Relaxed structures: Ge2SSe3

The amount of As in Ge2SSe3 was varied, by putting it in place of one Se atom (site 1 of 2) in cells of 48, 24 and 12 atoms. In each cell the atoms and the lattice relaxed.

Ge2SSe3 (C2), relaxed in PBEsol (GPAW):
{"group": "C2", "cell": {"a": 10.962, "b": 5.773, "c": 5.68, "beta": 120.16}, "sites": [["Ge", "4c", 0.1237, 0.1214, 0.3785], ["S", "2b", 0, 0.8892, 0.5], ["Se", "2a", 0, 0.3733, 0], ["Se", "4c", 0.2496, 0.8723, 0.2433]]}

As substituting for Se (site 1 of 2) in Ge2SSe3 (C2), 4.17% As, spin-polarized, relaxed in r2SCAN (our DFT code):
{"group": "C2", "cell": {"a": 21.957, "b": 11.836, "c": 11.632, "beta": 120.47}, "sites": [["As", "2a", 0, 0.1951, 0], ["Ge", "4c", 0.0603, 0.0603, 0.6882], ["Ge", "4c", 0.0614, 0.5612, 0.6891], ["Ge", "4c", 0.0617, 0.065, 0.1869], ["Ge", "4c", 0.0624, 0.5597, 0.1891], ["Ge", "4c", 0.1874, 0.3112, 0.8139], ["Ge", "4c", 0.1875, 0.8109, 0.8095], ["Ge", "4c", 0.1882, 0.8119, 0.3074], ["Ge", "4c", 0.1897, 0.3094, 0.3162], ["S", "4c", 0.0007, 0.4508, 0.2513], ["S", "4c", 0.0021, 0.9521, 0.2516], ["S", "4c", 0.2487, 0.7009, 0.7473], ["S", "4c", 0.2495, 0.2016, 0.7531], ["Se", "2a", 0, 0.6778, 0], ["Se", "2b", 0, 0.1804, 0.5], ["Se", "2b", 0, 0.6798, 0.5], ["Se", "4c", 0.124, 0.1834, 0.8729], ["Se", "4c", 0.1241, 0.9366, 0.1263], ["Se", "4c", 0.1243, 0.6867, 0.8706], ["Se", "4c", 0.1245, 0.9369, 0.6286], ["Se", "4c", 0.1247, 0.4347, 0.6306], ["Se", "4c", 0.126, 0.6857, 0.3694], ["Se", "4c", 0.1261, 0.4328, 0.1316], ["Se", "4c", 0.129, 0.1817, 0.3776], ["Se", "4c", 0.2487, 0.9301, 0.4973], ["Se", "4c", 0.2495, 0.4299, 0.0021]]}

As substituting for Se (site 1 of 2) in Ge2SSe3 (C2), 4.17% As, spin-polarized, relaxed in PBE (our DFT code):
{"group": "C2", "cell": {"a": 22.201, "b": 12.078, "c": 11.835, "beta": 120.52}, "sites": [["As", "2a", 0, 0.196, 0], ["Ge", "4c", 0.0602, 0.0608, 0.6882], ["Ge", "4c", 0.0616, 0.5618, 0.6889], ["Ge", "4c", 0.0617, 0.0663, 0.1859], ["Ge", "4c", 0.0625, 0.5592, 0.1889], ["Ge", "4c", 0.1873, 0.3117, 0.8144], ["Ge", "4c", 0.1874, 0.8114, 0.8092], ["Ge", "4c", 0.1879, 0.8125, 0.3069], ["Ge", "4c", 0.1899, 0.3087, 0.3174], ["S", "4c", 0.0007, 0.4529, 0.2518], ["S", "4c", 0.002, 0.9548, 0.2509], ["S", "4c", 0.2484, 0.7029, 0.7469], ["S", "4c", 0.2493, 0.2041, 0.7528], ["Se", "2a", 0, 0.6758, 0], ["Se", "2b", 0, 0.1793, 0.5], ["Se", "2b", 0, 0.6789, 0.5], ["Se", "4c", 0.1234, 0.9361, 0.1267], ["Se", "4c", 0.1242, 0.183, 0.8721], ["Se", "4c", 0.1243, 0.937, 0.6298], ["Se", "4c", 0.1243, 0.6867, 0.8692], ["Se", "4c", 0.1246, 0.4344, 0.632], ["Se", "4c", 0.1246, 0.4292, 0.1321], ["Se", "4c", 0.1266, 0.6843, 0.3679], ["Se", "4c", 0.13, 0.1795, 0.3778], ["Se", "4c", 0.2481, 0.9289, 0.4972], ["Se", "4c", 0.2495, 0.4289, 0.0025]]}

As substituting for Se (site 1 of 2) in Ge2SSe3 (C2), 8.33% As, spin-polarized, relaxed in r2SCAN (our DFT code):
24
Lattice="5.7771 5.8849 -0.0339 5.7771 -5.8849 -0.0339 -5.5102 0 -9.497" pbc="T T T"
S 3.183 -0.584 -9.536
Ge -1.22 0.704 -8.366
Ge 4.566 0.727 -8.358
Se 3.136 -3.715 -7.182
Se 0.184 -0.796 -7.214
Se 5.963 -0.789 -7.159
Se 3.135 2.172 -7.154
Ge 4.525 -2.245 -5.952
Ge -1.276 -2.176 -5.929
Se 3.022 -0.83 -4.782
S 5.902 2.362 -4.826
As 3.022 5.246 -4.782
S 0.142 2.362 -4.739
Ge 1.519 -2.245 -3.613
Ge 7.32 -2.176 -3.636
Se 2.908 -3.715 -2.383
Se 0.081 -0.789 -2.405
Se 5.86 -0.796 -2.351
Se 2.909 2.172 -2.411
Ge 1.478 0.727 -1.207
Ge 7.265 0.704 -1.199
Se 5.777 -3.753 -0.034
S 2.861 -0.584 -0.029
Se 5.777 2.13 -0.034

As substituting for Se (site 1 of 2) in Ge2SSe3 (C2), 8.33% As, spin-polarized, relaxed in PBE (our DFT code):
24
Lattice="5.8732 5.9998 -0.0414 5.8732 -5.9998 -0.0414 -5.59 0 -9.5857" pbc="T T T"
S 3.247 -0.569 -9.633
Ge -1.222 0.716 -8.448
Ge 4.655 0.75 -8.444
Se 0.185 -0.833 -7.305
Se 6.057 -0.818 -7.25
Se 3.216 -3.818 -7.23
Se 3.207 2.206 -7.218
Ge 4.609 -2.287 -6.013
Ge -1.304 -2.201 -5.989
S 5.995 2.439 -4.887
Se 3.078 -0.86 -4.834
S 0.161 2.439 -4.782
As 3.078 5.363 -4.834
Ge 1.547 -2.287 -3.656
Ge 7.46 -2.201 -3.68
Se 2.949 2.206 -2.45
Se 2.941 -3.818 -2.439
Se 0.099 -0.818 -2.418
Se 5.971 -0.833 -2.363
Ge 1.502 0.75 -1.225
Ge 7.378 0.716 -1.221
Se 5.873 -3.833 -0.041
S 2.909 -0.569 -0.035
Se 5.873 2.163 -0.041

As substituting for Se (site 1 of 2) in Ge2SSe3 (C2), 16.7% As, spin-polarized, relaxed in r2SCAN (our DFT code):
12
Lattice="0 -5.8367 0 -2.6442 2.9183 -4.787 8.6649 2.9183 -4.9882" pbc="T T T"
Ge 4.656 0.756 -8.47
Se 6.005 -0.806 -7.234
Se 3.164 2.11 -7.204
Ge 4.525 -2.22 -6.012
S 0.129 2.324 -4.973
Se 3.01 -0.785 -4.888
S 5.892 2.324 -4.802
Ge 1.495 -2.22 -3.763
Se 2.856 -3.727 -2.571
Se 0.015 -0.806 -2.542
Ge 1.365 0.756 -1.305
As 0 -3.543 0

As substituting for Se (site 1 of 2) in Ge2SSe3 (C2), 16.7% As, spin-polarized, relaxed in PBE (our DFT code):
12
Lattice="0 -5.9589 0 -2.6477 2.9794 -4.815 8.7831 2.9794 -5.0764" pbc="T T T"
Ge 4.783 0.777 -8.54
Se 6.136 -0.836 -7.292
Se 3.265 2.145 -7.265
Ge 4.619 -2.262 -6.064
S 0.15 2.392 -5.065
Se 3.068 -0.806 -4.946
S 5.986 2.392 -4.827
Ge 1.517 -2.262 -3.827
Se 2.87 -3.814 -2.626
Se -0.001 -0.836 -2.599
Ge 1.352 0.777 -1.352
As 0 -3.626 0

As substituting for Se (site 1 of 2) in Ge2SSe3 (C2), 16.7% As, spin-polarized, relaxed in PBEsol (GPAW) (doubtful):
12
Lattice="0 -5.6178 0 -2.384 2.8089 -4.9192 8.1045 2.8089 -5.2873" pbc="T T T"
Ge 4.546 0.716 -8.741
Se 3 2.077 -7.53
Se 5.973 -0.68 -7.247
Ge 4.384 -2.17 -6.192
S 0.154 2.073 -5.338
Se 2.86 -0.691 -5.103
S 5.566 2.073 -4.869
Ge 1.336 -2.17 -4.014
Se -0.252 -0.68 -2.96
Se 2.721 -3.541 -2.677
Ge 1.175 0.716 -1.465
As 0 -3.341 0
